Crystal record: Si3Ge11 (R3m)

Si3Ge11 was modelled from Sn3Ge11 (R3m; itself made from Ge by substitution) by replacing Sn by Si.

How was it computed?
We optimised the atoms and lattice with plane-wave r2SCAN, keeping the symmetry. We then ran the hybrid HSE06 on the result.

Computing times, on virtual CPUs of a shared AMD EPYC server
Method | k-points | One run
r2SCAN | 9×9×9 | 2.5 min on 4 CPUs
HSE06 | 5×5×5 | 71 s on 8 CPUs
One run is the wall time to compute the 14-atom cell from scratch, at fixed geometry with those k-points, plus any analysis of its bands, orbitals and charges, which differs between methods.

For the thermal conductivity, force constants were fitted to randomly displaced supercells, with k-meshes of their own, for the phonons' Boltzmann equation with three-phonon, four-phonon and isotope scattering. The crystal is perfect, ordered and at its 0 K volume, and conduction and scattering by electrons are left out. With r2SCAN or PBEsol, half of about 90 measured crystals came within a fifth and nine in ten within a factor of 2, not counting the softest and most anharmonic, for which no value is given. A random alloy can conduct several times less than an ordered one, and tens of times less if its masses differ widely. A learned potential lacks long-range dipole forces, and is typically 10 to 25% from DFT.

Where are the atoms?
The crystal is trigonal (R3m). Its primitive cell in POSCAR format:
Si3Ge11
1.0
1.9863 3.4404 0
-1.9863 3.4404 0
0 -2.2936 22.7031
Ge Si
11 3
Direct
0.9998 0.9998 0.9994
0.3209 0.3209 0.9628
0.2848 0.2848 0.8544
0.5715 0.5715 0.7145
0.8925 0.8925 0.6776
0.8565 0.8565 0.5694
0.143 0.143 0.4291
0.4297 0.4297 0.289
0.7507 0.7507 0.2522
0.7147 0.7147 0.1442
0.0358 0.0358 0.1075
0.6067 0.6067 0.8202
0.1784 0.1784 0.5351
0.4649 0.4649 0.3947

What does the calculation predict?
Band gap (eV): r2SCAN gives 0.66, HSE06 gives 0.98
Formation energy (eV/atom): r2SCAN gives 0.009
Volume per atom (Å³): r2SCAN gives 22.16
Mean lattice thermal conductivity at 300 K (W/(m K)): r2SCAN gives 41.7

In r2SCAN the valence edge is mainly Ge p. PBEsol in a DFT program disagrees on the band gap, giving 0.33 eV. The machine-learned potential PET-OMAD-S disagrees on the mean lattice thermal conductivity at 300 K, giving 28.5 W/(m K).

What is known of its stability?
At 0 K, r2SCAN finds no imaginary vibration at the zone centre.